Relaxed structures: AgCuAl

In AgCuAl, every Cu atom was replaced by Co, Ni or Au. Each began in the structure of AgCuAl, and the atoms and the lattice relaxed within its symmetry.

AgAuAl (R3m), held on the lattice of AgCuAl, relaxed in PBE (GPAW):
{"group": "R3m", "cell": {"a": 2.865, "c": 19.278}, "sites": [["Ag", "3a", 0, 0, 0.9949], ["Al", "3a", 0, 0, 0.2219], ["Au", "3a", 0, 0, 0.7832]]}
